NaZnI3 (C2/m)

NaZnI3 was modelled from InMnI3 (C2/m) by replacing Mn by Zn, then replacing In by Na.

How was it computed?
The geometry is from r2SCAN+rVV10 (VASP, 450 eV cutoff) under symmetry constraints. Single-point runs followed with G0W0@r2SCAN (VASP). Values from rev-vdW-DF2 (VASP) follow a separate relaxation.

Computing times, on virtual CPUs of a shared Intel Xeon server
Method | k-points | One run
r2SCAN+rVV10 (VASP) | 3×3×5 | 5.6 min on 8 CPUs
rev-vdW-DF2 (VASP) | 3×3×5 | 2.5 min on 4 CPUs
HSE06 (VASP) | 2×2×3 | 93 s on 8 CPUs
HSEsol (VASP) | 2×2×3 | 96 s on 8 CPUs
G0W0@r2SCAN (VASP) | 2×2×4 | 17 min on 16 CPUs
evGW0@r2SCAN (VASP) | 1×1×2 | 7.7 min on 8 CPUs
One run is the wall time to compute the 10-atom cell from scratch, at fixed geometry with those k-points, plus any analysis of its bands, orbitals and charges, which differs between methods.

A machine-learned potential finds that this structure, once disturbed, distorts and gains at least 29 meV per atom. The G0W0@r2SCAN gap is rough, as its basis and k-mesh aren't fully converged. Spin-orbit coupling is left out of the properties listed below, though the crystal holds I. The formation energy's elemental references include the I2 molecule. Optical values are for the mean permittivity over polarisations, from direct transitions, broadened by 0.1 eV or more, and lack excitons, local fields and phonons. They have a k-mesh of their own (4×4×8), which can leave them a few per cent off. For G0W0@r2SCAN they come from the transitions of r2SCAN+rVV10, all moved by the difference between the direct gaps, which can jump by a few tenths of an eV where that gap changes its k-point or its bands. The onset of absorption is not the band gap. In tests on known crystals, it was typically 23% too low in PBEsol and 8% too low in r2SCAN.

Where are the atoms?
The crystal is monoclinic (C2/m). Its primitive cell in extended XYZ format, in Å:
10
Lattice="6.8228 -5.3777 -0.1027 6.8228 5.3777 -0.1027 -0.034 0 4.7881" pbc="T T T"
Zn 6.823 -3.519 -0.103
Zn 6.823 3.519 -0.103
Na 4.231 0 0.939
Na 9.38 0 3.643
I 1.519 0 3.608
I 12.092 0 0.975
I 8.571 -2.084 1.133
I 5.04 2.084 3.45
I 5.04 -2.084 3.45
I 8.571 2.084 1.133

What does the calculation predict?
Property | Method and value
Band gap (eV) | r2SCAN+rVV10 gives 2.87, G0W0@r2SCAN gives 4.41, rev-vdW-DF2 gives 2.22
Formation energy (eV/atom) | r2SCAN+rVV10 gives −1.149, rev-vdW-DF2 gives −1.055
Volume per atom (Å³) | r2SCAN+rVV10 gives 35.13, rev-vdW-DF2 gives 35.51
Onset of strong absorption (10 per μm), in eV | r2SCAN+rVV10 gives 3.56, G0W0@r2SCAN gives 4.93, rev-vdW-DF2 gives 2.96

In r2SCAN+rVV10 the gap is indirect; the valence edge is mainly I p. The self-consistent evGW0@r2SCAN in the program VASP gives a band gap of 4.42 eV.